Relaxed structures: Ge2SiN4

One point defect at a time was put into Ge2SiN4: Si vacancy; Ge vacancy; Li interstitial. The perfect cell has 28 atoms. Its lattice was held, and the atoms relaxed.

A neutral Si vacancy in Ge2SiN4 (I-42d), 28-atom cell, spin-polarized, relaxed in PBE (VASP):
{"group": "P-4", "cell": {"a": 6.787, "c": 6.66}, "sites": [["Ge", "4h", 0.1311, 0.2549, 0.1296], ["Ge", "4h", 0.2491, 0.6327, 0.3749], ["N", "4h", 0.0309, 0.7952, 0.3503], ["N", "4h", 0.0329, 0.7083, 0.9068], ["N", "4h", 0.2169, 0.4821, 0.6098], ["N", "4h", 0.2719, 0.4841, 0.1466], ["Si", "1b", 0, 0, 0.5], ["Si", "2g", 0, 0.5, 0.7552]]}

A neutral Ge vacancy in Ge2SiN4 (I-42d), 28-atom cell, spin-polarized, relaxed in PBE (VASP):
27
Lattice="0 6.6598 0 -6.7868 0 0 0 0 6.7868" pbc="T T T"
N -4.889 0.703 0.123
N -5.291 4.292 0.123
Ge -1.697 5.827 0.899
N -0.119 2.401 1.482
N -3.274 2.594 1.482
Ge -5.864 0.848 1.726
Ge -4.316 4.146 1.726
N -3.168 5.595 1.972
N -0.226 6.059 1.972
Ge -1.697 2.497 2.499
N -4.855 0.904 3.24
N -5.325 4.09 3.24
Si -6.764 5.031 3.371
Si -3.417 6.623 3.371
N -2.012 1.02 3.597
N -1.381 3.975 3.597
N -3.581 5.602 4.791
N -6.599 6.053 4.791
Ge -0.916 0.885 5.111
Ge -2.477 4.11 5.111
N -6.719 2.397 5.327
N -3.461 2.598 5.327
Ge -5.09 5.827 5.854
N -2.007 0.622 6.615
N -1.387 4.373 6.615
Si -3.407 1.655 6.769
Si -6.774 3.34 6.769

A neutral Li interstitial in Ge2SiN4 (I-42d), 28-atom cell, relaxed in PBE (VASP):
29
Lattice="0 6.6598 0 -6.7868 0 0 0 0 6.7868" pbc="T T T"
N -4.825 0.709 0.006
N -2.003 0.709 0.015
Si -3.414 1.723 0.01
Si -0.021 3.369 0.01
N -5.372 4.354 0.132
Ge -1.714 5.819 1.011
N -0.13 2.367 1.448
Ge -5.754 0.884 1.536
N -3.323 2.683 1.456
Ge -4.373 4.204 1.707
N -3.303 5.707 1.969
N -0.111 6.027 1.98
Ge -1.74 2.529 2.443
N -4.872 1.008 3.252
N -5.356 4.031 3.29
Si -3.414 0.027 3.404
Li -0.021 0.657 3.404
Si -0.021 4.96 3.404
N -1.472 4.031 3.518
N -1.956 1.008 3.556
Ge -5.089 2.529 4.364
N -3.525 5.707 4.839
N -6.718 6.027 4.827
Ge -2.455 4.204 5.101
Ge -1.074 0.884 5.271
N -6.698 2.367 5.359
N -3.506 2.683 5.351
Ge -5.114 5.819 5.796
N -1.456 4.354 6.676
